Relaxed structures: Mg2ScPd3

In Mg2ScPd3, every Mg atom was replaced by Zn, Cd or In. Each began in the structure of Mg2ScPd3, and the atoms and the lattice relaxed within its symmetry.

Mg2ScPd3 (P4/mmm), relaxed in PBEsol (VASP):
{"group": "P4/mmm", "cell": {"a": 3.237, "c": 9.304}, "sites": [["Mg", "2g", 0, 0, 0.3384], ["Pd", "1d", 0.5, 0.5, 0.5], ["Pd", "2h", 0.5, 0.5, 0.169], ["Sc", "1a", 0, 0, 0]]}

Mg2ScPd3 (P4/mmm), relaxed in BEEF-vdW (VASP):
{"group": "P4/mmm", "cell": {"a": 3.296, "c": 9.528}, "sites": [["Mg", "2g", 0, 0, 0.3383], ["Pd", "1d", 0.5, 0.5, 0.5], ["Pd", "2h", 0.5, 0.5, 0.1687], ["Sc", "1a", 0, 0, 0]]}

Mg2ScPd3 (P4/mmm), relaxed in vdW-DF-C09 (SIESTA):
{"group": "P4/mmm", "cell": {"a": 3.234, "c": 9.351}, "sites": [["Mg", "2g", 0, 0, 0.338], ["Pd", "1d", 0.5, 0.5, 0.5], ["Pd", "2h", 0.5, 0.5, 0.1677], ["Sc", "1a", 0, 0, 0]]}

Zn2ScPd3 (P4/mmm), relaxed in PBEsol (VASP):
{"group": "P4/mmm", "cell": {"a": 3.225, "c": 8.621}, "sites": [["Pd", "1d", 0.5, 0.5, 0.5], ["Pd", "2h", 0.5, 0.5, 0.1777], ["Sc", "1a", 0, 0, 0], ["Zn", "2g", 0, 0, 0.343]]}

Zn2ScPd3 (P4/mmm), relaxed in BEEF-vdW (VASP):
{"group": "P4/mmm", "cell": {"a": 3.305, "c": 8.813}, "sites": [["Pd", "1d", 0.5, 0.5, 0.5], ["Pd", "2h", 0.5, 0.5, 0.1753], ["Sc", "1a", 0, 0, 0], ["Zn", "2g", 0, 0, 0.3421]]}

Zn2ScPd3 (P4/mmm), relaxed in vdW-DF-C09 (SIESTA):
{"group": "P4/mmm", "cell": {"a": 3.224, "c": 8.62}, "sites": [["Pd", "1d", 0.5, 0.5, 0.5], ["Pd", "2h", 0.5, 0.5, 0.1768], ["Sc", "1a", 0, 0, 0], ["Zn", "2g", 0, 0, 0.3433]]}

Cd2ScPd3 (P4/mmm), relaxed in BEEF-vdW (VASP):
{"group": "P4/mmm", "cell": {"a": 3.425, "c": 9.299}, "sites": [["Cd", "2g", 0, 0, 0.3348], ["Pd", "1d", 0.5, 0.5, 0.5], ["Pd", "2h", 0.5, 0.5, 0.1599], ["Sc", "1a", 0, 0, 0]]}

Cd2ScPd3 (P4/mmm), relaxed in r2SCAN (VASP):
{"group": "P4/mmm", "cell": {"a": 3.383, "c": 9.074}, "sites": [["Cd", "2g", 0, 0, 0.336], ["Pd", "1d", 0.5, 0.5, 0.5], ["Pd", "2h", 0.5, 0.5, 0.1634], ["Sc", "1a", 0, 0, 0]]}

Cd2ScPd3 (P4/mmm), relaxed in vdW-DF-C09 (SIESTA):
{"group": "P4/mmm", "cell": {"a": 3.345, "c": 9.018}, "sites": [["Cd", "2g", 0, 0, 0.3354], ["Pd", "1d", 0.5, 0.5, 0.5], ["Pd", "2h", 0.5, 0.5, 0.1625], ["Sc", "1a", 0, 0, 0]]}

In2ScPd3 (P4/mmm), relaxed in BEEF-vdW (VASP):
{"group": "P4/mmm", "cell": {"a": 3.376, "c": 9.745}, "sites": [["In", "2g", 0, 0, 0.3312], ["Pd", "1d", 0.5, 0.5, 0.5], ["Pd", "2h", 0.5, 0.5, 0.1584], ["Sc", "1a", 0, 0, 0]]}

In2ScPd3 (P4/mmm), relaxed in vdW-DF-C09 (SIESTA):
{"group": "P4/mmm", "cell": {"a": 3.305, "c": 9.59}, "sites": [["In", "2g", 0, 0, 0.3313], ["Pd", "1d", 0.5, 0.5, 0.5], ["Pd", "2h", 0.5, 0.5, 0.158], ["Sc", "1a", 0, 0, 0]]}

Cd2ScPd3 (P4/mmm), held on the lattice of Mg2ScPd3, relaxed in PBEsol (VASP):
{"group": "P4/mmm", "cell": {"a": 3.237, "c": 9.303}, "sites": [["Cd", "2g", 0, 0, 0.3345], ["Pd", "1d", 0.5, 0.5, 0.5], ["Pd", "2h", 0.5, 0.5, 0.1616], ["Sc", "1a", 0, 0, 0]]}

Cd2ScPd3 (P4/mmm), held on the lattice of Mg2ScPd3, relaxed in BEEF-vdW (VASP):
{"group": "P4/mmm", "cell": {"a": 3.296, "c": 9.527}, "sites": [["Cd", "2g", 0, 0, 0.3335], ["Pd", "1d", 0.5, 0.5, 0.5], ["Pd", "2h", 0.5, 0.5, 0.1589], ["Sc", "1a", 0, 0, 0]]}

Cd2ScPd3 (P4/mmm), held on the lattice of Mg2ScPd3, relaxed in r2SCAN (VASP):
{"group": "P4/mmm", "cell": {"a": 3.252, "c": 9.37}, "sites": [["Cd", "2g", 0, 0, 0.3347], ["Pd", "1d", 0.5, 0.5, 0.5], ["Pd", "2h", 0.5, 0.5, 0.162], ["Sc", "1a", 0, 0, 0]]}

Cd2ScPd3 (P4/mmm), held on the lattice of Mg2ScPd3, relaxed in vdW-DF-C09 (SIESTA):
{"group": "P4/mmm", "cell": {"a": 3.234, "c": 9.35}, "sites": [["Cd", "2g", 0, 0, 0.3343], ["Pd", "1d", 0.5, 0.5, 0.5], ["Pd", "2h", 0.5, 0.5, 0.1607], ["Sc", "1a", 0, 0, 0]]}
